Relaxed structures: Y3Sc2InN6

Films of Y3Sc2InN6 with (010) faces were cut to different thicknesses. Each has the bulk's composition, and bare surfaces. Indices refer to the conventional cell of the ordered crystal (Cmmm). On the tetragonal axes of the simpler crystal in which Sc and In aren't told apart, (010) is of the type {110}. The in-plane lattice was held at the bulk's, and all atoms relaxed.

Y3Sc2InN6 (Cmmm), relaxed in PBEsol:
{"group": "Cmmm", "cell": {"a": 4.718, "b": 14.198, "c": 4.688}, "sites": [["In", "2b", 0, 0.5, 0], ["N", "2a", 0, 0, 0], ["N", "2c", 0, 0.5, 0.5], ["N", "4i", 0, 0.3246, 0], ["N", "4j", 0, 0.1658, 0.5], ["Sc", "4i", 0, 0.1693, 0], ["Y", "2d", 0, 0, 0.5], ["Y", "4j", 0, 0.3335, 0.5]]}

Y3Sc2InN6 (Cmmm), relaxed in r2SCAN:
{"group": "Cmmm", "cell": {"a": 4.749, "b": 14.287, "c": 4.721}, "sites": [["In", "2b", 0, 0.5, 0], ["N", "2a", 0, 0, 0], ["N", "2c", 0, 0.5, 0.5], ["N", "4i", 0, 0.3253, 0], ["N", "4j", 0, 0.1659, 0.5], ["Sc", "4i", 0, 0.1693, 0], ["Y", "2d", 0, 0, 0.5], ["Y", "4j", 0, 0.3335, 0.5]]}

Y3Sc2InN6 (Cmmm), relaxed in r2SCAN+D3(BJ)-ATM:
{"group": "Cmmm", "cell": {"a": 4.738, "b": 14.249, "c": 4.71}, "sites": [["In", "2b", 0, 0.5, 0], ["N", "2a", 0, 0, 0], ["N", "2c", 0, 0.5, 0.5], ["N", "4i", 0, 0.3254, 0], ["N", "4j", 0, 0.1659, 0.5], ["Sc", "4i", 0, 0.1692, 0], ["Y", "2d", 0, 0, 0.5], ["Y", "4j", 0, 0.3335, 0.5]]}

The (010) surface of Y3Sc2InN6 (Cmmm), 7.1 Å film, relaxed in HSE06:
12
Lattice="4.7073 0 0 0 4.7351 0 0 0 17.9809" pbc="T T F"
Y 2.354 0.015 6.599
N 2.354 2.358 6.678
N 0 4.616 6.675
Sc 0 2.455 6.807
In 0 0 8.99
N 2.354 0 8.99
N 0 2.368 8.99
Y 2.354 2.368 8.99
Sc 0 2.281 11.174
N 0 0.12 11.306
N 2.354 2.377 11.303
Y 2.354 4.721 11.382

The (010) surface of Y3Sc2InN6 (Cmmm), 7.1 Å film, relaxed in PBEsol:
12
Lattice="4.6883 0 0 0 4.7179 0 0 0 17.9809" pbc="T T F"
Y 2.344 0.014 6.61
N 2.344 2.348 6.696
N 0 4.593 6.668
Sc 0 2.44 6.814
In 0 0 8.99
N 2.344 0 8.99
N 0 2.359 8.99
Y 2.344 2.359 8.99
Sc 0 2.278 11.167
N 0 0.125 11.313
N 2.344 2.37 11.285
Y 2.344 4.704 11.371

The (010) surface of Y3Sc2InN6 (Cmmm), 7.1 Å film, relaxed in r2SCAN:
12
Lattice="4.7205 0 0 0 4.7486 0 0 0 17.9809" pbc="T T F"
Y 2.36 0.014 6.588
N 2.36 2.364 6.675
N 0 4.624 6.672
Sc 0 2.462 6.801
In 0 0 8.99
N 2.36 0 8.99
N 0 2.374 8.99
Y 2.36 2.374 8.99
Sc 0 2.287 11.18
N 0 0.125 11.309
N 2.36 2.385 11.306
Y 2.36 4.734 11.393

The (010) surface of Y3Sc2InN6 (Cmmm), 7.1 Å film, relaxed in r2SCAN+D3(BJ)-ATM:
12
Lattice="4.7105 0 0 0 4.738 0 0 0 17.9809" pbc="T T F"
Y 2.355 0.014 6.589
N 2.355 2.359 6.677
N 0 4.617 6.674
Sc 0 2.453 6.803
In 0 0 8.99
N 2.355 0 8.99
N 0 2.369 8.99
Y 2.355 2.369 8.99
Sc 0 2.285 11.178
N 0 0.121 11.307
N 2.355 2.379 11.304
Y 2.355 4.724 11.392

The (010) surface of Y3Sc2InN6 (Cmmm), 14.2 Å film, relaxed in HSE06:
24
Lattice="4.7073 0 0 0 4.7351 0 0 0 25.0801" pbc="T T F"
Y 2.354 0.013 6.563
N 2.354 2.357 6.675
N 0 4.626 6.664
Sc 0 2.444 6.814
In 0 0.008 8.951
N 2.354 0.002 8.953
N 0 2.359 8.974
Y 2.354 2.369 8.994
Y 2.354 0.001 11.334
Sc 0 2.371 11.414
N 2.354 2.367 11.35
N 0 4.732 11.478
N 0 2.371 13.602
N 2.354 0 13.73
Y 2.354 2.367 13.746
Sc 0 4.732 13.666
N 0 0.009 16.106
In 0 2.359 16.129
N 2.354 2.365 16.127
Y 2.354 4.733 16.086
Sc 0 4.659 18.266
N 2.354 0.01 18.405
N 0 2.476 18.416
Y 2.354 2.355 18.517

The (010) surface of Y3Sc2InN6 (Cmmm), 14.2 Å film, relaxed in PBEsol:
24
Lattice="4.6883 0 0 0 4.7179 0 0 0 25.0801" pbc="T T F"
Y 2.344 0.013 6.581
N 2.344 2.346 6.704
N 0 4.603 6.667
Sc 0 2.431 6.831
In 0 0.007 8.961
N 2.344 0.002 8.961
N 0 2.351 8.982
Y 2.344 2.361 9.007
Y 2.344 0.001 11.336
Sc 0 2.362 11.419
N 2.344 2.358 11.354
N 0 4.714 11.492
N 0 2.363 13.588
N 2.344 0.001 13.726
Y 2.344 2.358 13.744
Sc 0 4.715 13.661
N 0 0.008 16.098
In 0 2.352 16.119
N 2.344 2.357 16.119
Y 2.344 4.716 16.073
Sc 0 4.646 18.249
N 2.344 0.013 18.376
N 0 2.474 18.413
Y 2.344 2.346 18.499

The (010) surface of Y3Sc2InN6 (Cmmm), 14.2 Å film, relaxed in r2SCAN:
24
Lattice="4.7205 0 0 0 4.7486 0 0 0 25.0801" pbc="T T F"
Y 2.36 0.013 6.541
N 2.36 2.362 6.661
N 0 4.63 6.652
Sc 0 2.454 6.798
In 0 0.009 8.943
N 2.36 0.002 8.941
N 0 2.365 8.965
Y 2.36 2.376 8.984
Y 2.36 0.001 11.33
N 2.36 2.374 11.348
Sc 0 2.378 11.412
N 0 4.745 11.476
N 0 2.378 13.604
N 2.36 0 13.732
Y 2.36 2.373 13.75
Sc 0 4.745 13.669
N 0 0.009 16.115
In 0 2.366 16.137
N 2.36 2.372 16.139
Y 2.36 4.747 16.097
Sc 0 4.669 18.282
N 2.36 0.013 18.419
N 0 2.493 18.428
Y 2.36 2.361 18.539

The (010) surface of Y3Sc2InN6 (Cmmm), 14.2 Å film, relaxed in r2SCAN+D3(BJ)-ATM:
24
Lattice="4.7105 0 0 0 4.738 0 0 0 25.0801" pbc="T T F"
Y 2.355 0.013 6.549
N 2.355 2.357 6.672
N 0 4.628 6.664
Sc 0 2.442 6.809
N 2.355 0.002 8.949
In 0 0.008 8.955
N 0 2.361 8.975
Y 2.355 2.371 8.992
Y 2.355 0.001 11.333
Sc 0 2.372 11.413
N 2.355 2.369 11.35
N 0 4.735 11.478
N 0 2.372 13.602
N 2.355 0 13.73
Y 2.355 2.368 13.748
Sc 0 4.735 13.668
N 0 0.008 16.105
In 0 2.361 16.125
N 2.355 2.367 16.131
Y 2.355 4.736 16.088
Sc 0 4.664 18.271
N 2.355 0.011 18.409
N 0 2.479 18.416
Y 2.355 2.356 18.531

The (010) surface of Y3Sc2InN6 (Cmmm), 21.3 Å film, relaxed in HSE06:
36
Lattice="4.7073 0 0 0 4.7351 0 0 0 32.1792" pbc="T T F"
Y 2.354 0.013 6.553
N 2.354 2.357 6.664
N 0 4.626 6.655
Sc 0 2.443 6.804
In 0 0.008 8.946
N 2.354 0.002 8.943
N 0 2.358 8.967
Y 2.354 2.37 8.983
Y 2.354 0.004 11.326
N 2.354 2.368 11.337
Sc 0 2.382 11.399
N 0 4.717 11.464
N 0 2.361 13.603
Sc 0 0.005 13.677
N 2.354 0.001 13.725
Y 2.354 2.37 13.721
N 0 0 16.09
Y 2.354 0 16.09
In 0 2.368 16.09
N 2.354 2.368 16.09
Y 2.354 2.366 18.458
Sc 0 4.73 18.503
N 2.354 4.734 18.454
N 0 2.374 18.576
N 0 0.018 20.715
Sc 0 2.353 20.78
N 2.354 2.367 20.842
Y 2.354 4.731 20.854
N 0 2.377 23.212
Y 2.354 2.365 23.197
In 0 4.727 23.234
N 2.354 4.733 23.236
Sc 0 2.292 25.375
N 0 0.109 25.524
N 2.354 2.378 25.515
Y 2.354 4.722 25.626

The (010) surface of Y3Sc2InN6 (Cmmm), 21.3 Å film, relaxed in PBEsol:
36
Lattice="4.6883 0 0 0 4.7179 0 0 0 32.1792" pbc="T T F"
Y 2.344 0.013 6.579
N 2.344 2.347 6.703
N 0 4.607 6.666
Sc 0 2.431 6.83
In 0 0.006 8.963
N 2.344 0.001 8.961
N 0 2.357 8.982
Y 2.344 2.358 9.004
Y 2.344 4.705 11.338
Sc 0 2.317 11.415
N 2.344 2.355 11.351
N 0 0.056 11.489
N 0 2.395 13.597
Y 2.344 2.349 13.726
Sc 0 4.69 13.683
N 2.344 4.713 13.733
N 0 0 16.09
Y 2.344 0 16.09
In 0 2.359 16.09
N 2.344 2.359 16.09
N 2.344 0.005 18.446
Sc 0 0.027 18.496
Y 2.344 2.369 18.453
N 0 2.323 18.582
N 0 4.662 20.69
Y 2.344 0.013 20.841
Sc 0 2.401 20.765
N 2.344 2.363 20.829
N 0 2.361 23.197
Y 2.344 2.36 23.175
In 0 4.712 23.216
N 2.344 4.717 23.219
Sc 0 2.287 25.349
N 0 0.11 25.514
N 2.344 2.371 25.476
Y 2.344 4.705 25.6

The (010) surface of Y3Sc2InN6 (Cmmm), 21.3 Å film, relaxed in r2SCAN:
36
Lattice="4.7205 0 0 0 4.7486 0 0 0 32.1792" pbc="T T F"
Y 2.36 0.014 6.522
N 2.36 2.361 6.64
N 0 4.629 6.632
Sc 0 2.455 6.777
In 0 0.009 8.927
N 2.36 0.003 8.92
N 0 2.365 8.947
Y 2.36 2.377 8.961
Y 2.36 0.003 11.312
N 2.36 2.374 11.324
Sc 0 2.383 11.385
N 0 4.737 11.451
N 0 2.373 13.594
Sc 0 0.001 13.669
N 2.36 0.001 13.717
Y 2.36 2.375 13.713
N 0 0 16.09
Y 2.36 0 16.09
In 0 2.374 16.09
N 2.36 2.374 16.09
Y 2.36 2.373 18.466
Sc 0 4.748 18.511
N 2.36 4.748 18.462
N 0 2.376 18.585
N 0 0.011 20.728
Sc 0 2.366 20.794
N 2.36 2.374 20.855
Y 2.36 4.745 20.868
N 0 2.384 23.232
Y 2.36 2.372 23.218
In 0 4.74 23.252
N 2.36 4.746 23.26
Sc 0 2.294 25.402
N 0 0.12 25.547
N 2.36 2.387 25.539
Y 2.36 4.735 25.658

The (010) surface of Y3Sc2InN6 (Cmmm), 21.3 Å film, relaxed in r2SCAN+D3(BJ)-ATM:
36
Lattice="4.7105 0 0 0 4.738 0 0 0 32.1792" pbc="T T F"
Y 2.355 0.013 6.538
N 2.355 2.357 6.659
N 0 4.627 6.653
Sc 0 2.443 6.798
In 0 0.008 8.947
N 2.355 0.003 8.937
N 0 2.359 8.966
Y 2.355 2.372 8.978
Y 2.355 0.006 11.322
N 2.355 2.37 11.335
Sc 0 2.388 11.396
N 0 4.714 11.462
N 0 2.358 13.601
Sc 0 0.009 13.676
N 2.355 0.002 13.723
Y 2.355 2.373 13.719
N 0 0 16.09
Y 2.355 0 16.09
In 0 2.369 16.09
N 2.355 2.369 16.09
Y 2.355 2.365 18.46
Sc 0 4.729 18.503
N 2.355 4.736 18.456
N 0 2.38 18.579
N 0 0.024 20.717
Sc 0 2.35 20.783
N 2.355 2.368 20.844
Y 2.355 4.732 20.857
N 0 2.379 23.213
Y 2.355 2.366 23.201
In 0 4.73 23.232
N 2.355 4.735 23.242
Sc 0 2.295 25.382
N 0 0.111 25.526
N 2.355 2.381 25.52
Y 2.355 4.725 25.642
